Relaxed structures: KC2N2I

In KC2N2I, a fraction x of the I atoms was replaced by Br. Every composition used one cell of 12 atoms with 2 of these sites, and the atoms and the lattice relaxed.

KC2N2I (C2/m), relaxed in PBEsol (our DFT code):
{"group": "C2/m", "cell": {"a": 7.333, "b": 4.489, "c": 9.13, "beta": 91.13}, "sites": [["C", "4i", 0.1137, 0.5, 0.2715], ["I", "2d", 0, 0.5, 0.5], ["K", "2a", 0, 0, 0], ["N", "4i", 0.1669, 0.5, 0.1514]]}

KC2N2I (C2/m), relaxed in LDA (VASP):
{"group": "C2/m", "cell": {"a": 6.841, "b": 4.32, "c": 8.919, "beta": 96.77}, "sites": [["C", "4i", 0.1222, 0.5, 0.2771], ["I", "2d", 0, 0.5, 0.5], ["K", "2a", 0, 0, 0], ["N", "4i", 0.1794, 0.5, 0.1587]]}

KC2N2I (C2/m), relaxed in SCAN+rVV10 (VASP):
{"group": "C2/m", "cell": {"a": 7.11, "b": 4.441, "c": 8.957, "beta": 96.1}, "sites": [["C", "4i", 0.1191, 0.5, 0.2753], ["I", "2d", 0, 0.5, 0.5], ["K", "2a", 0, 0, 0], ["N", "4i", 0.1783, 0.5, 0.1586]]}

KC2N2I (C2/m), relaxed in AM05 (SIESTA):
{"group": "C2/m", "cell": {"a": 7.548, "b": 4.565, "c": 9.281, "beta": 91.61}, "sites": [["C", "4i", 0.1091, 0.5, 0.7303], ["I", "2d", 0, 0.5, 0.5], ["K", "2a", 0, 0, 0], ["N", "4i", 0.1619, 0.5, 0.8536]]}

K2C4N4IBr (C2/m), relaxed in SCAN+rVV10 (VASP):
{"group": "C2/m", "cell": {"a": 18.559, "b": 4.392, "c": 7.003, "beta": 107.03}, "sites": [["Br", "2b", 0, 0.5, 0], ["C", "4i", 0.1057, 0.5, 0.2192], ["C", "4i", 0.1145, 0, 0.7302], ["I", "2c", 0, 0, 0.5], ["K", "4i", 0.2473, 0, 0.2533], ["N", "4i", 0.1643, 0.5, 0.3405], ["N", "4i", 0.1743, 0, 0.8461]]}

K2C4N4IBr (C2/m), relaxed in AM05 (SIESTA):
{"group": "C2/m", "cell": {"a": 19.498, "b": 4.514, "c": 7.529, "beta": 107.67}, "sites": [["Br", "2b", 0, 0.5, 0], ["C", "4i", 0.1089, 0.5, 0.0072], ["C", "4i", 0.1182, 0, 0.52], ["I", "2c", 0, 0, 0.5], ["K", "4i", 0.2463, 0, 0.2435], ["N", "4i", 0.1714, 0.5, 0.0161], ["N", "4i", 0.1814, 0, 0.5355]]}

KC2N2Br (C2/m), relaxed in AM05 (SIESTA):
{"group": "C2/m", "cell": {"a": 7.528, "b": 4.451, "c": 9.344, "beta": 97.88}, "sites": [["Br", "2d", 0, 0.5, 0.5], ["C", "4i", 0.0921, 0.5, 0.7228], ["K", "2a", 0, 0, 0], ["N", "4i", 0.1413, 0.5, 0.8506]]}
